Cubic SrCaScReO6 from first principles

SrCaScReO6 was built from Sr2ScReO6 (Fm-3m) by making a 1 + 1 superlattice of Sr and Ca (111) planes.

We optimised the atoms and lattice with plane-wave PBEsol in GPAW, keeping the symmetry. We then ran r2SCAN (VASP) on the result. For comparison we relaxed it with the machine-learned potential SevenNet-l3i5.

Computing times, on virtual CPUs of a shared server
Method | k-points | One run
PBEsol (GPAW) | 7×7×7 | 1.7 min on 6 CPUs
r2SCAN (VASP) | 7×7×7 | not given
SevenNet-l3i5 | n/a | under 1 s on 1 CPU
One run is the wall time to compute the 10-atom cell from scratch, at fixed geometry with those k-points, plus any analysis of its bands, orbitals and charges, which differs between methods.

A machine-learned potential finds that this structure, once disturbed, distorts and gains at least 40 meV per atom. The density of states is a broadened average over interpolated bands, and can be 20% or more from the value at the Fermi level itself. PBEsol often misses the gap of magnetic compounds like this one. The spins were started parallel, and another order may lie lower. The k-mesh alone can make changes of about 3% in the density of states, so its trend here is hardly resolved.

Property | PBEsol | SevenNet-l3i5 | r2SCAN
Formation energy (eV/atom) | −2.706 | −2.603 | n/a
Spin moment per atom (μB) | 0.06 | n/a | 0.20
Volume per atom (Å³) | 12.47 | 13.07 | n/a
Density of states within 0.4 eV of E_F (states/eV per atom) | 0.39 | n/a | 0.25

It has no band gap in PBEsol, and the states at the Fermi level are mainly Re d. With 9×9×9 k-points in place of 7×7×7, PBEsol gives a spin moment per atom of 0.03 μB.

At 0 K, SevenNet-l3i5 finds it unstable, with imaginary vibration at the zone centre (down to 177i cm⁻¹).

data_SrCaScReO6
_symmetry_space_group_name_H-M 'F-43m'
_symmetry_Int_Tables_number 216
_cell_length_a 7.93
_cell_length_b 7.93
_cell_length_c 7.93
_cell_angle_alpha 90
_cell_angle_beta 90
_cell_angle_gamma 90
loop_
_atom_site_label
_atom_site_fract_x
_atom_site_fract_y
_atom_site_fract_z
O1 0 0 0.2427
Sc1 0 0 0.5
Ca1 0.25 0.25 0.25
Sr1 0.25 0.25 0.75
Re1 0 0 0